CaErMn2O5 (Pmc21)

The starting structure is that of BaNdFe2O5 (Pmc21), with Nd replaced by Er, Fe replaced by Mn, and Ba replaced by Ca.

VASP relaxed the atoms and the lattice in PBE+U, with PBE PAW potentials (O, Ca_pv, Mn_pv, Er_3), a 520 eV cutoff, Gaussian smearing of 0.05 eV, U = 3.9 eV on Mn d and 6×3×3 k-points along the computed cell's own vectors. r2SCAN was run once at that geometry, with no U, from the same starting spins. The spins are collinear and spin–orbit coupling is left out, so no moment has an orbital part. An atom's moment is the part within a sphere round it, so the atoms' moments needn't add up to the cell's. In a test, such moments on V to Ni lay typically 0.2 to 0.4 μB from measured ordered moments. In a test, a search of spin orders like the one below ended with antiparallel spins for three in four known antiferromagnets, and with parallel ones for seven in eight ferromagnets.

Computing times, on virtual CPUs of a shared Intel Xeon server
Method | k-points | Work | Runs | Total CPU time
PBE+U (VASP) | 6×3×3 | 1 cell of 18 atoms, relaxed | 9 | 3 h
r2SCAN (VASP) | 6×3×3 | 1 cell of 18 atoms, fixed geometry | 1 | 59 min
A total includes any relaxation, mostly from another method's geometry, and further runs for band edges, spin states, other properties or references, whose cells and meshes can differ.

A machine-learned potential finds that the relaxed structure, once disturbed, distorts and gains about 16 meV per atom or more. The 4f electrons of Er are frozen in the core, as in Er³⁺, so no computed moment includes theirs. By Hund's rules the free ion has 9 μB, from spin and orbit together, and a crystal's field can lower that. In a metal, r2SCAN tends to overstate moments. The PBE+U formation energy is against the pure elements, each relaxed by the same method but with no U on Mn. It includes the fitted corrections of Wang et al. (2021) that the Materials Project uses: −0.687 eV for each O and −1.668 eV for each Mn. In a test on known compounds, such values lay typically 0.05 eV per atom from measured enthalpies, and over 0.18 in one case of ten. It doesn't show whether the crystal is stable against other compounds.

The crystal is orthorhombic (Pmc21). Its 18-atom cell in JSON:
{"lattice_angstrom": [[3.8611, 0.0, 0.0], [0.0, 7.8964, 0.0], [0.0, 0.0, 7.7693]], "species": ["O", "O", "O", "O", "O", "O", "O", "O", "O", "O", "Ca", "Ca", "Mn", "Mn", "Mn", "Mn", "Er", "Er"], "fractional": [[0.0, 0.6685, 0.7504], [0.5, 0.2788, 0.0054], [0.0, 0.688, 0.2622], [0.0, 0.312, 0.7622], [0.5, 0.002, 0.2829], [0.0, 0.3315, 0.2504], [0.5, 0.6419, 0.0039], [0.5, 0.7212, 0.5054], [0.5, 0.998, 0.7829], [0.5, 0.3581, 0.5039], [0.0, 0.067, 0.9697], [0.0, 0.933, 0.4697], [0.5, 0.2618, 0.2619], [0.5, 0.2581, 0.7422], [0.5, 0.7419, 0.2422], [0.5, 0.7382, 0.7619], [0.0, 0.4942, 0.0022], [0.0, 0.5058, 0.5022]]}

Spin moments in μB, without the 4f electrons of Er, in the same order of atoms:
PBE+U: 0.02 −0.03 0.01 −0.01 0.00 −0.02 0.01 0.03 0.00 −0.01 0.00 0.00 4.20 4.24 −4.24 −4.19 0.00 0.00
r2SCAN: −0.03 0.02 −0.04 0.04 0.00 0.03 −0.04 −0.02 0.00 0.04 0.00 0.00 4.03 4.07 −4.06 −4.03 0.00 0.00

Property | Method and value
Net spin moment of the 18-atom cell, without the 4f electrons of Er | PBE+U gives 0.01 μB, r2SCAN gives 0.01 μB
Formation energy | PBE+U gives −2.772 eV/atom
Volume | PBE+U gives 13.16 Å³ per atom

In PBE+U the state given has antiparallel spins that cancel, and no gap or one of under 0.1 eV. Its spins started with sizes of 5 μB on Mn. The crystal was first relaxed from a start with parallel spins, and two other patterns of signs were then tried at that geometry. The lower lay 24 meV per atom of Mn below the first state, so it was relaxed in its turn and is the one given. The first had parallel spins, with a net moment of 18.00 μB for this cell. An order that wasn't tried may lie lower. The relaxation kept the symmetry of the atoms and their starting spins. Any distortions of under 0.02 Å were then averaged out.